MoCoGaC (P63mc)

This crystal was derived from MoMnGaC (P-3m1) by replacing Mn by Cr, then replacing Cr by Co, then relaxing it anew from a structure of space group P63mc.

Method
The geometry is from r2SCAN (our DFT code, 500 eV cutoff) under symmetry constraints. Values from PBEsol (our DFT code), the machine-learned potential PET-OMat-S and the hybrid HSE06 (our DFT code) follow a separate relaxation.

Computing times, on virtual CPUs of a shared AMD EPYC server
Method | k-points | One run
r2SCAN (our DFT code) | 16×16×3 | 71 s on 1 CPU
r2SCAN (GPAW) | 16×16×3 | not given
PBEsol (our DFT code) | 16×16×3 | 43 s on 1 CPU
r2SCAN+rVV10 (our DFT code) | 16×16×3 | 49 s on 1 CPU
HSE06 (our DFT code) | 15×15×3 | 48 s on 8 CPUs
HISS (our DFT code) | 15×15×3 | 45 s on 8 CPUs
PET-OMat-S | n/a | under 1 s on 1 CPU
PBEsol+DMFT (w2dynamics) | 18×18×4 | not given
One run is the wall time to compute the 8-atom cell from scratch, at fixed geometry with those k-points, plus any analysis of its bands, orbitals and charges, which differs between methods. DMFT's k-points and times are for primitive cells, which can have fewer atoms, and one run covers its bands and all the iterations of its loop.

The properties listed below are for a state with no moment on Co. The formation energy's elemental references include diamond-cubic C.

Structure
The crystal is hexagonal (P63mc). Its primitive cell in fractional coordinates:
a, b, c = 2.983, 2.983, 12.238 Å; α, β, γ = 90°, 90°, 120°
C 0 0 0.3978
C 0 0 0.8978
Co 0.3333 0.6667 0.3307
Co 0.6667 0.3333 0.8307
Ga 0.3333 0.6667 0.6729
Ga 0.6667 0.3333 0.1729
Mo 0.3333 0.6667 0.999
Mo 0.6667 0.3333 0.499

Stability
At 0 K, PBEsol finds no imaginary vibration at the zone centre.

Properties
Property | Method and value
Formation energy (eV/atom) | r2SCAN gives −0.058, PBEsol gives −0.156, PET-OMat-S gives −0.085, HSE06 gives 0.047
Volume per atom (Å³) | r2SCAN gives 11.79, PBEsol gives 11.63, PET-OMat-S gives 12.06, HSE06 gives 11.61
Bulk modulus (GPa) | PBEsol gives 209, PET-OMat-S gives 181, HSE06 gives 215
Shear modulus (GPa) | PBEsol gives 97, PET-OMat-S gives 85, HSE06 gives 105
Debye temperature from elasticity (K) | PBEsol gives 498, PET-OMat-S gives 467, HSE06 gives 517
Highest TO phonon at Γ (cm⁻¹) | PBEsol gives 655, PET-OMat-S gives 593, HSE06 gives 639

It has no band gap in r2SCAN. Dynamical mean-field theory (PBEsol+DMFT in w2dynamics; U = 7.3 eV and J = 0.88 eV on Co d; U = 3.2 eV and J = 0.53 eV on Mo d) describes the paramagnet at 600 K. Such results depend on U and J. The paramagnet is a Fermi liquid. It has a mass enhancement of 1.2 and no large unscreened d moment.